PtCd15 (P-6m2)

PtCd15 was built from PtAu15 (P-6m2) by replacing Au by Cu, then replacing Cu by Cd.

r2SCAN: meta-GGA DFT (our DFT code), gave the structure
PBEsol: plane-wave DFT (our DFT code), relaxed for itself
PET-OMAD-S: machine-learned potential, relaxed for itself
optPBE-vdW: plane-wave DFT (VASP), relaxed for itself

Computing times, on virtual CPUs of a shared AMD EPYC server
Method | k-points | One run
r2SCAN (our DFT code) | 7×7×4 | 90 s on 2 CPUs
r2SCAN (VASP) | 7×7×4 | not given
PBEsol (our DFT code) | 7×7×4 | 1.7 min on 1 CPU
optPBE-vdW (VASP) | 7×7×4 | not given
r2SCAN+SOC (our DFT code) | 7×7×4 | 96 s on 8 CPUs
HSE06 (our DFT code) | 7×7×4 | 2.6 min on 16 CPUs
PET-OMAD-S | n/a | under 1 s on 1 CPU
One run is the wall time to compute the 16-atom cell from scratch, at fixed geometry with those k-points, plus any analysis of its bands, orbitals and charges, which differs between methods.

optPBE-vdW is a nonlocal van der Waals functional whose exchange was fitted to molecular dimers. The density of states is a broadened average over interpolated bands, and can be 20% or more from the value at the Fermi level itself.

The crystal is hexagonal (P-6m2). Its primitive cell in extended XYZ format, in Å:
16
Lattice="6.1792 0 0 -3.0896 5.3513 0 0 0 9.9124" pbc="T T T"
Pt 0 0 0
Cd 0 0 4.956
Cd 0 3.568 2.557
Cd 0 3.568 7.355
Cd 1.505 2.699 0
Cd -1.505 2.699 0
Cd 0 5.305 0
Cd 1.577 2.657 4.956
Cd 4.602 2.657 4.956
Cd 3.09 0.037 4.956
Cd 4.666 0.874 2.369
Cd 1.514 0.874 7.543
Cd 3.09 3.604 2.369
Cd 4.666 0.874 7.543
Cd 1.514 0.874 2.369
Cd 3.09 3.604 7.543

Property | r2SCAN | PBEsol | PET-OMAD-S | optPBE-vdW
Formation energy (eV/atom) | −0.042 | −0.040 | −0.049 | −0.028
Volume per atom (Å³) | 20.49 | 19.83 | 19.74 | 21.90
Bulk modulus (GPa) | n/a | n/a | 69 | n/a
Density of states within 0.4 eV of E_F (states/eV per atom) | 0.24 | 0.24 | n/a | 0.30
Highest phonon at Γ (cm⁻¹) | n/a | 148 | 151 | n/a

It has no band gap in r2SCAN, and the states at the Fermi level are mainly Cd p and Cd s. It has none in HSE06 either.

At 0 K, PBEsol finds no imaginary vibration at the zone centre.